Tetragonal Ga3Fe5N from first principles

Ga3Fe5N was built from Fe8N (I4/mmm) by replacing 37.5% of the Fe by Ga in an ordered pattern.

Method
PBEsol: plane-wave DFT (VASP), gave the structure
SevenNet-0: machine-learned potential, relaxed for itself
r2SCAN: meta-GGA DFT (VASP), at the PBEsol geometry
OFR2: meta-GGA DFT (VASP), at the PBEsol geometry

Computing times, on virtual CPUs of a shared AMD EPYC server
Method | k-points | One run
PBEsol (VASP) | 8×8×8 | not given
r2SCAN (VASP) | 8×8×8 | not given
OFR2 (VASP) | 8×8×8 | not given
SevenNet-0 | n/a | under 1 s on 1 CPU
PBEsol+DMFT (w2dynamics) | 10×10×10 | 14 min on 8 CPUs
One run is the wall time to compute the 9-atom cell from scratch, at fixed geometry with those k-points, plus any analysis of its bands, orbitals and charges, which differs between methods. DMFT's k-points and times are for primitive cells, which can have fewer atoms, and one run covers its bands and all the iterations of its loop.

OFR2 is an orbital-free form of r2SCAN, made for metals, which takes the density's Laplacian in place of the kinetic energy density. The density of states is a broadened average over interpolated bands, and can be 20% or more from the value at the Fermi level itself. The spins were started parallel, and another order may lie lower.

Structure
The crystal is tetragonal (I4mm). Its primitive cell in fractional coordinates:
a, b, c = 5.098, 5.098, 5.098 Å; α, β, γ = 116.71°, 116.71°, 95.8°
N 0.9853 0.9853 0
Ga 0.7465 0.2465 0.5
Ga 0.2465 0.7465 0.5
Ga 0.2998 0.2998 0
Fe 0.7205 0.7205 0
Fe 0.2436 0.2436 0.4865
Fe 0.7571 0.7571 0.5135
Fe 0.2436 0.7571 0
Fe 0.7571 0.2436 0

Properties
Property | Method and value
Formation energy (eV/atom) | PBEsol gives −0.172, SevenNet-0 gives −0.167
Spin moment per atom (μB) | PBEsol gives 0.35, r2SCAN gives 1.08, OFR2 gives 0.40
Volume per atom (Å³) | PBEsol gives 10.87, SevenNet-0 gives 11.64
Density of states within 0.4 eV of E_F (states/eV per atom) | PBEsol gives 0.99, r2SCAN gives 0.67, OFR2 gives 0.89

It has no band gap in PBEsol, and the states at the Fermi level are mainly Fe d. Dynamical mean-field theory (PBEsol+DMFT in w2dynamics; U = 7.2 eV and J = 0.82 eV on Fe d; a static U of 6 eV on N p) describes the paramagnet at 600 K. Such results depend on U and J, and some true Mott insulators stay metals. The paramagnet is a bad metal, in which d electrons of Fe scatter too strongly to form quasiparticles, so it has no mass enhancement. It has unscreened d moments of up to 1.4 μB.

Stability
At 0 K, SevenNet-0 finds it unstable, with imaginary vibration at the zone centre (down to 44i cm⁻¹).